Relaxed structures: Ge

In pure Ge, one Ge atom in 32 (site 2 of 2) was replaced by Si or P. All runs used one cell of 32 atoms, in which the atoms and the lattice relaxed.

Si substituting for Ge (site 2 of 2) in Ge (P63/mmc), 1 in 32, relaxed in r2SCAN (our DFT code):
{"group": "P3m1", "cell": {"a": 7.998, "c": 13.113}, "sites": [["Ge", "1a", 0, 0, 0.159], ["Ge", "1b", "1/3", "2/3", 0.0932], ["Ge", "1b", "1/3", "2/3", 0.4067], ["Ge", "1b", "1/3", "2/3", 0.5933], ["Ge", "1b", "1/3", "2/3", 0.9067], ["Ge", "1c", "2/3", "1/3", 0.655], ["Ge", "1c", "2/3", "1/3", 0.8442], ["Ge", "3d", 0, 0.5, 0.1558], ["Ge", "3d", 0.0001, 0.5001, 0.3441], ["Ge", "3d", 0.1666, 0.3332, 0.6558], ["Ge", "3d", 0.1666, 0.3333, 0.8442], ["Ge", "3d", 0.3291, 0.1646, 0.4057], ["Ge", "3d", 0.3326, 0.1663, 0.0938], ["Ge", "3d", 0.3327, 0.1664, 0.5927], ["Ge", "3d", 0.333, 0.1665, 0.907], ["Si", "1a", 0, 0, 0.3444]]}

Si substituting for Ge (site 2 of 2) in Ge (P63/mmc), 1 in 32, relaxed in PBEsol (our DFT code):
{"group": "P3m1", "cell": {"a": 8.006, "c": 13.088}, "sites": [["Ge", "1a", 0, 0, 0.1591], ["Ge", "1b", "1/3", "2/3", 0.0934], ["Ge", "1b", "1/3", "2/3", 0.4066], ["Ge", "1b", "1/3", "2/3", 0.5933], ["Ge", "1b", "1/3", "2/3", 0.9066], ["Ge", "1c", "2/3", "1/3", 0.6549], ["Ge", "1c", "2/3", "1/3", 0.8444], ["Ge", "3d", 0.0001, 0.5001, 0.3442], ["Ge", "3d", 0.1666, 0.3332, 0.6556], ["Ge", "3d", 0.1666, 0.3333, 0.8442], ["Ge", "3d", 0.3289, 0.1645, 0.4055], ["Ge", "3d", 0.3325, 0.1663, 0.094], ["Ge", "3d", 0.3327, 0.1664, 0.5927], ["Ge", "3d", 0.333, 0.1665, 0.907], ["Ge", "3d", 0.5, 0, 0.1557], ["Si", "1a", 0, 0, 0.3446]]}

Si substituting for Ge (site 2 of 2) in Ge (P63/mmc), 1 in 32, relaxed in LDA (VASP):
{"group": "P3m1", "cell": {"a": 7.979, "c": 13.047}, "sites": [["Ge", "1a", 0, 0, 0.159], ["Ge", "1b", "1/3", "2/3", 0.0934], ["Ge", "1b", "1/3", "2/3", 0.4066], ["Ge", "1b", "1/3", "2/3", 0.5933], ["Ge", "1b", "1/3", "2/3", 0.9066], ["Ge", "1c", "2/3", "1/3", 0.655], ["Ge", "1c", "2/3", "1/3", 0.8443], ["Ge", "3d", 0.0001, 0.5, 0.3442], ["Ge", "3d", 0.1666, 0.3332, 0.6556], ["Ge", "3d", 0.1666, 0.3333, 0.8442], ["Ge", "3d", 0.329, 0.1645, 0.4056], ["Ge", "3d", 0.3326, 0.1663, 0.094], ["Ge", "3d", 0.3327, 0.1664, 0.5927], ["Ge", "3d", 0.333, 0.1665, 0.907], ["Ge", "3d", 0.5, 0, 0.1557], ["Si", "1a", 0, 0, 0.3446]]}

Si substituting for Ge (site 2 of 2) in Ge (P63/mmc), 1 in 32, relaxed in r2SCAN+D3(BJ)-ATM (our DFT code):
{"group": "P3m1", "cell": {"a": 7.97, "c": 13.068}, "sites": [["Ge", "1a", 0, 0, 0.1589], ["Ge", "1b", "1/3", "2/3", 0.0932], ["Ge", "1b", "1/3", "2/3", 0.4067], ["Ge", "1b", "1/3", "2/3", 0.5933], ["Ge", "1b", "1/3", "2/3", 0.9067], ["Ge", "1c", "2/3", "1/3", 0.6551], ["Ge", "1c", "2/3", "1/3", 0.8442], ["Ge", "3d", 0, 0.5, 0.1558], ["Ge", "3d", 0.0001, 0.5001, 0.3441], ["Ge", "3d", 0.1666, 0.3332, 0.6558], ["Ge", "3d", 0.1666, 0.3333, 0.8441], ["Ge", "3d", 0.3291, 0.1646, 0.4057], ["Ge", "3d", 0.3326, 0.1663, 0.0938], ["Ge", "3d", 0.3327, 0.1664, 0.5927], ["Ge", "3d", 0.333, 0.1665, 0.907], ["Si", "1a", 0, 0, 0.3443]]}

P substituting for Ge (site 2 of 2) in Ge (P63/mmc), 1 in 32, relaxed in r2SCAN (our DFT code):
{"group": "P3m1", "cell": {"a": 8.035, "c": 13.079}, "sites": [["Ge", "1a", 0, 0, 0.1589], ["Ge", "1b", "1/3", "2/3", 0.0914], ["Ge", "1b", "1/3", "2/3", 0.4082], ["Ge", "1b", "1/3", "2/3", 0.5951], ["Ge", "1b", "1/3", "2/3", 0.9052], ["Ge", "1c", "2/3", "1/3", 0.6527], ["Ge", "1c", "2/3", "1/3", 0.845], ["Ge", "3d", 0.002, 0.501, 0.1545], ["Ge", "3d", 0.0045, 0.5023, 0.3425], ["Ge", "3d", 0.1664, 0.3327, 0.8452], ["Ge", "3d", 0.1666, 0.3332, 0.6562], ["Ge", "3d", 0.3302, 0.1651, 0.5931], ["Ge", "3d", 0.3318, 0.1659, 0.405], ["Ge", "3d", 0.3322, 0.1661, 0.9076], ["Ge", "3d", 0.3344, 0.1672, 0.0955], ["P", "1a", 0, 0, 0.3448]]}

P substituting for Ge (site 2 of 2) in Ge (P63/mmc), 1 in 32, relaxed in PBEsol (our DFT code):
{"group": "P3m1", "cell": {"a": 8.041, "c": 13.055}, "sites": [["Ge", "1a", 0, 0, 0.1589], ["Ge", "1b", "1/3", "2/3", 0.0907], ["Ge", "1b", "1/3", "2/3", 0.4089], ["Ge", "1b", "1/3", "2/3", 0.596], ["Ge", "1b", "1/3", "2/3", 0.9041], ["Ge", "1c", "2/3", "1/3", 0.6523], ["Ge", "1c", "2/3", "1/3", 0.8452], ["Ge", "3d", 0.0022, 0.5011, 0.154], ["Ge", "3d", 0.005, 0.5025, 0.3424], ["Ge", "3d", 0.1663, 0.3326, 0.8456], ["Ge", "3d", 0.1666, 0.3333, 0.6563], ["Ge", "3d", 0.33, 0.165, 0.5934], ["Ge", "3d", 0.3318, 0.1659, 0.405], ["Ge", "3d", 0.3322, 0.1661, 0.9072], ["Ge", "3d", 0.3344, 0.1672, 0.0955], ["P", "1a", 0, 0, 0.3455]]}

P substituting for Ge (site 2 of 2) in Ge (P63/mmc), 1 in 32, relaxed in LDA (VASP):
{"group": "P3m1", "cell": {"a": 8.011, "c": 13.016}, "sites": [["Ge", "1a", 0, 0, 0.1589], ["Ge", "1b", "1/3", "2/3", 0.0909], ["Ge", "1b", "1/3", "2/3", 0.4088], ["Ge", "1b", "1/3", "2/3", 0.5958], ["Ge", "1b", "1/3", "2/3", 0.9044], ["Ge", "1c", "2/3", "1/3", 0.6525], ["Ge", "1c", "2/3", "1/3", 0.8451], ["Ge", "3d", 0.0022, 0.5011, 0.1542], ["Ge", "3d", 0.0049, 0.5024, 0.3425], ["Ge", "3d", 0.1663, 0.3326, 0.8454], ["Ge", "3d", 0.1666, 0.3332, 0.6563], ["Ge", "3d", 0.3301, 0.1651, 0.5933], ["Ge", "3d", 0.332, 0.166, 0.405], ["Ge", "3d", 0.3322, 0.1661, 0.9074], ["Ge", "3d", 0.3343, 0.1671, 0.0955], ["P", "1a", 0, 0, 0.3453]]}

P substituting for Ge (site 2 of 2) in Ge (P63/mmc), 1 in 32, relaxed in r2SCAN+D3(BJ)-ATM (our DFT code):
{"group": "P3m1", "cell": {"a": 8.006, "c": 13.018}, "sites": [["Ge", "1a", 0, 0, 0.1593], ["Ge", "1b", "1/3", "2/3", 0.0914], ["Ge", "1b", "1/3", "2/3", 0.4082], ["Ge", "1b", "1/3", "2/3", 0.5953], ["Ge", "1b", "1/3", "2/3", 0.9049], ["Ge", "1c", "2/3", "1/3", 0.6526], ["Ge", "1c", "2/3", "1/3", 0.845], ["Ge", "3d", 0.002, 0.501, 0.1545], ["Ge", "3d", 0.0044, 0.5022, 0.3425], ["Ge", "3d", 0.1664, 0.3327, 0.8452], ["Ge", "3d", 0.1666, 0.3331, 0.6561], ["Ge", "3d", 0.3303, 0.1652, 0.5931], ["Ge", "3d", 0.3316, 0.1658, 0.4048], ["Ge", "3d", 0.3323, 0.1662, 0.9075], ["Ge", "3d", 0.3342, 0.1671, 0.0957], ["P", "1a", 0, 0, 0.3449]]}
